Crystal record: Na2CaCo2F8 (R-3m)

The starting structure is that of K2SrBe2F8 (R-3m), with Be replaced by Co, Sr replaced by Ca, and K replaced by Na.

Method
VASP relaxed the atoms and the lattice in PBE+U, with PBE PAW potentials (F, Na_pv, Ca_pv, Co), a 520 eV cutoff, Gaussian smearing of 0.05 eV, U = 3.32 eV on Co d and 4×4×4 k-points along the computed cell's own vectors. r2SCAN was run once at that geometry, with no U, from the same starting spins. The spins are collinear and spin–orbit coupling is left out, so no moment has an orbital part. An atom's moment is the part within a sphere round it, so the atoms' moments needn't add up to the cell's. In a test, such moments on V to Ni lay typically 0.2 to 0.4 μB from measured ordered moments. In a test, a search of spin orders like the one below ended with antiparallel spins for three in four known antiferromagnets, and with parallel ones for seven in eight ferromagnets.

Computing times, on virtual CPUs of a shared server
Method | k-points | Work | Runs | Total CPU time
PBE+U (VASP) | 4×4×4 | 1 cell of 13 atoms, relaxed | 5 | 2.8 h
r2SCAN (VASP) | 4×4×4 | 1 cell of 13 atoms, fixed geometry | 1 | 32 min
A total includes any relaxation, mostly from another method's geometry, and further runs for band edges, spin states, other properties or references, whose cells and meshes can differ.

A machine-learned potential finds that the relaxed structure, once disturbed, distorts and gains about 91 meV per atom or more. The atoms moved far, or the cell changed much in shape, as it relaxed. So its bonds may not be those of the starting structure. The PBE+U formation energy is against the pure elements, each relaxed by the same method but with no U on Co. It includes the fitted corrections of Wang et al. (2021) that the Materials Project uses: −0.462 eV for each F and −1.638 eV for each Co. In a test on known compounds, such values lay typically 0.05 eV per atom from measured enthalpies, and over 0.18 in one case of ten. It doesn't show whether the crystal is stable against other compounds.

Structure
The crystal is trigonal (R-3m). Its 13-atom cell in fractional coordinates:
a, b, c = 6.092, 6.092, 7.072 Å; α, β, γ = 115.51°, 115.51°, 60°
F 0.754 0.2192 0.7273
F 0.2192 0.754 0.7273
F 0.754 0.754 0.7273
F 0.2951 0.2951 0.8852
F 0.7049 0.7049 0.1148
F 0.7808 0.246 0.2727
F 0.246 0.246 0.2727
F 0.246 0.7808 0.2727
Na 0.1799 0.1799 0.5397
Na 0.8201 0.8201 0.4603
Ca 0 0 0
Co 0.6023 0.6023 0.807
Co 0.3977 0.3977 0.193

Spin moments in μB, in the same order of atoms:
PBE+U: 0.04 0.04 0.04 0.06 0.06 0.04 0.04 0.04 0.00 0.00 0.00 2.75 2.75
r2SCAN: 0.05 0.05 0.05 0.07 0.07 0.05 0.05 0.05 0.00 0.00 0.00 2.71 2.71

Results
Property | Method and value
Net spin moment of the 13-atom cell | PBE+U gives 6.00 μB, r2SCAN gives 6.00 μB
Formation energy | PBE+U gives −2.879 eV/atom
Volume | PBE+U gives 15.17 Å³ per atom

In PBE+U the state given has parallel spins, and a gap at the computed k-points. Its spins started with sizes of 4 μB on Co. The crystal was first relaxed from a start with parallel spins, and two other patterns of signs were then tried at that geometry. The first state is the one given. The nearest other had antiparallel spins that cancel, and lay within 1 meV per atom of Co of it, above or below. So small a difference leaves the true order open. The relaxation kept the symmetry of the atoms and their starting spins. Any distortions of under 0.02 Å were then averaged out.